Relaxed structures: SrCaF4

In SrCaF4, every Ca atom was replaced by Ba or Pb. Each began in the structure of SrCaF4, and the atoms and the lattice relaxed within its symmetry.

SrCaF4 (R-3m), relaxed in r2SCAN (VASP):
{"group": "R-3m", "cell": {"a": 3.984, "c": 19.449}, "sites": [["Ca", "3b", 0, 0, 0.5], ["F", "6c", 0, 0, 0.1291], ["F", "6c", 0, 0, 0.3794], ["Sr", "3a", 0, 0, 0]]}

SrCaF4 (R-3m), relaxed in PBEsol+D3 (SIESTA):
{"group": "R-3m", "cell": {"a": 3.952, "c": 19.296}, "sites": [["Ca", "3b", 0, 0, 0.5], ["F", "6c", 0, 0, 0.1291], ["F", "6c", 0, 0, 0.3794], ["Sr", "3a", 0, 0, 0]]}

SrBaF4 (R-3m), relaxed in r2SCAN (VASP):
{"group": "R-3m", "cell": {"a": 4.242, "c": 20.756}, "sites": [["Ba", "3b", 0, 0, 0.5], ["F", "6c", 0, 0, 0.1201], ["F", "6c", 0, 0, 0.3706], ["Sr", "3a", 0, 0, 0]]}

SrBaF4 (R-3m), relaxed in PBEsol+D3 (SIESTA):
{"group": "R-3m", "cell": {"a": 4.202, "c": 20.547}, "sites": [["Ba", "3b", 0, 0, 0.5], ["F", "6c", 0, 0, 0.1202], ["F", "6c", 0, 0, 0.3706], ["Sr", "3a", 0, 0, 0]]}

SrPbF4 (R-3m), relaxed in r2SCAN (VASP):
{"group": "R-3m", "cell": {"a": 4.145, "c": 20.277}, "sites": [["F", "6c", 0, 0, 0.1234], ["F", "6c", 0, 0, 0.3734], ["Pb", "3b", 0, 0, 0.5], ["Sr", "3a", 0, 0, 0]]}

SrPbF4 (R-3m), relaxed in PBEsol+D3 (SIESTA):
{"group": "R-3m", "cell": {"a": 4.117, "c": 20.173}, "sites": [["F", "6c", 0, 0, 0.1231], ["F", "6c", 0, 0, 0.3732], ["Pb", "3b", 0, 0, 0.5], ["Sr", "3a", 0, 0, 0]]}

SrPbF4 (R-3m), held on the lattice of SrCaF4, relaxed in r2SCAN (VASP):
{"group": "R-3m", "cell": {"a": 3.984, "c": 19.448}, "sites": [["F", "6c", 0, 0, 0.1232], ["F", "6c", 0, 0, 0.3729], ["Pb", "3b", 0, 0, 0.5], ["Sr", "3a", 0, 0, 0]]}

SrPbF4 (R-3m), held on the lattice of SrCaF4, relaxed in PBEsol (VASP):
{"group": "R-3m", "cell": {"a": 3.967, "c": 19.348}, "sites": [["F", "6c", 0, 0, 0.1232], ["F", "6c", 0, 0, 0.3728], ["Pb", "3b", 0, 0, 0.5], ["Sr", "3a", 0, 0, 0]]}

SrPbF4 (R-3m), held on the lattice of SrCaF4, relaxed in PBEsol+D3 (SIESTA):
{"group": "R-3m", "cell": {"a": 3.952, "c": 19.292}, "sites": [["F", "6c", 0, 0, 0.1228], ["F", "6c", 0, 0, 0.3726], ["Pb", "3b", 0, 0, 0.5], ["Sr", "3a", 0, 0, 0]]}
